Relaxed structures: CoCu3

In CoCu3, every Cu atom was replaced by Ru or Ag. Each began in the structure of CoCu3, and the atoms and the lattice relaxed within its symmetry.

CoRu3 (P-6m2), relaxed in PBE (Quantum ESPRESSO) (doubtful):
{"group": "P-6m2", "cell": {"a": 2.669, "c": 8.467}, "sites": [["Co", "1f", "2/3", "1/3", 0.5], ["Ru", "1c", "1/3", "2/3", 0], ["Ru", "2g", 0, 0, 0.2553]]}

CoRu3 (P-6m2), held on the lattice of CoCu3, spin-polarized, relaxed in PBE (Quantum ESPRESSO):
{"group": "P-6m2", "cell": {"a": 2.525, "c": 8.425}, "sites": [["Co", "1f", "2/3", "1/3", 0.5], ["Ru", "1c", "1/3", "2/3", 0], ["Ru", "2g", 0, 0, 0.2571]]}
